Trigonal BaSrPBr from first principles

The starting structure is a calculated one from the Open Quantum Materials Database.

Structure relaxed by HSE06 in the program VASP. Also run on that structure: MS0 (VASP). Relaxed separately: r2SCAN (VASP) and the machine-learned potential PET-OMat-S+D3(BJ).

Computing times, on virtual CPUs of a shared Intel Xeon server
Method | k-points | One run
HSE06 (VASP) | 4×4×4 | 6.2 min on 4 CPUs
r2SCAN (VASP) | 8×8×8 | 2.9 min on 2 CPUs
MS0 (VASP) | 8×8×8 | 7.2 min on 1 CPU
PET-OMat-S+D3(BJ) | n/a | under 1 s on 1 CPU
One run is the wall time to compute the 4-atom cell from scratch, at fixed geometry with those k-points, plus any analysis of its bands, orbitals and charges, which differs between methods. Semilocal runs correct the energies, forces and stresses of HSE06 (VASP) for a coarse k-mesh, and a single run's time leaves them out.

The formation energy's elemental references include the Br2 molecule and orthorhombic P. MS0 is the first meta-GGA “made simple”. MS0 typically makes a semiconductor's gap 0.6 eV too narrow. The HSE06 k-mesh is coarse, which can put its gap about 0.05 eV off.

{"space_group": "R3m (No. 160, hexagonal axes)", "abc_angstrom": [4.575, 4.575, 23.042], "angles": [90, 90, 120], "sites": [["P", "3a", 0, 0, 0.7402], ["Br", "3a", 0, 0, 0.2317], ["Sr", "3a", 0, 0, 0.4727], ["Ba", "3a", 0, 0, 0.0002]]}

Ba has 3 Br at 3.53 and 3 P at 3.14 Å; Sr has 3 Br at 3.39 and 3 P at 3.04 Å.

At 0 K, PBEsol in the program VASP finds no imaginary vibration at the zone centre.

Property | Method and value
Band gap (eV) | HSE06 gives 2.21, r2SCAN gives 1.72, MS0 gives 1.96
Formation energy (eV/atom) | HSE06 gives −1.752, r2SCAN gives −1.877, PET-OMat-S+D3(BJ) gives −1.701
Volume per atom (Å³) | HSE06 gives 34.80, r2SCAN gives 34.72, PET-OMat-S+D3(BJ) gives 33.80
Bulk modulus (GPa) | PET-OMat-S+D3(BJ) gives 30
Harmonic-mean electron mass (m_e) | r2SCAN gives 0.484, MS0 gives 0.510
Highest TO phonon at Γ (cm⁻¹) | PET-OMat-S+D3(BJ) gives 225

In HSE06 the valence edge is mainly P p; the conduction edge is mainly Sr d and Ba d.